Mg3VAl9Si5 (P-62m)

The starting structure is that of Mg3FeAl9Si5 (P-62m), with Fe replaced by V.

VASP relaxed the atoms and the lattice in PBE, with PBE PAW potentials (Mg, Al, Si, V_pv), a 520 eV cutoff, Gaussian smearing of 0.1 eV and 5×5×4 k-points along the computed cell's own vectors. The spins are collinear and spin–orbit coupling is left out, so no moment has an orbital part. An atom's moment is the part within a sphere round it, so the atoms' moments needn't add up to the cell's.

Computing times, on virtual CPUs of a shared Intel Xeon server
Method | k-points | Work | Runs | Total CPU time
PBE (VASP) | 5×5×4 | 1 cell of 18 atoms, relaxed | 4 | 24 min
A total includes any relaxation, mostly from another method's geometry, and further runs for band edges, spin states, other properties or references, whose cells and meshes can differ.

A machine-learned potential finds that the relaxed structure, once disturbed, distorts and gains about 21 meV per atom or more. The PBE formation energy is against the pure elements, each relaxed by the same method, and has no fitted corrections. In a test on known compounds, such values lay typically 0.05 eV per atom from measured enthalpies, and over 0.18 in one case of ten. It doesn't show whether the crystal is stable against other compounds.

The crystal is hexagonal (P-62m). Its 18-atom cell in extended XYZ format, in Å:
18
Lattice="6.9035 0 0 -3.4518 5.9786 0 0 0 7.581" pbc="T T T"
Mg 2.809 0 3.791
Mg -1.405 2.433 3.791
Mg 2.047 3.546 3.791
Al 2.159 3.739 0
Al -1.293 2.239 0
Al 5.017 0 5.92
Al 2.586 0 0
Al -2.509 4.345 5.92
Al 5.017 0 1.661
Al -2.509 4.345 1.661
Al 0.943 1.634 5.92
Al 0.943 1.634 1.661
Si 3.452 1.993 1.852
Si 3.452 1.993 5.729
Si 0 0 3.791
Si 0 3.986 5.729
Si 0 3.986 1.852
V 0 0 0

Spin moments in μB, in the same order of atoms:
PBE: 0.00 0.00 0.00 0.00 0.00 0.00 0.00 0.00 0.00 0.00 0.00 0.00 0.00 0.00 0.00 0.00 0.00 0.00

Property | Method and value
Net spin moment of the 18-atom cell | PBE gives 0.00 μB
Formation energy | PBE gives −0.009 eV/atom
Volume | PBE gives 17.38 Å³ per atom

In PBE the state given has no atom with a moment of 0.1 μB or more, and no gap or one of under 0.1 eV. Its spins started with sizes of 2.5 μB on V. The crystal was relaxed from a start with parallel spins. No antiparallel start was tried, and one might keep its moments. The relaxation kept the symmetry of the atoms and their starting spins. Any distortions of under 0.02 Å were then averaged out.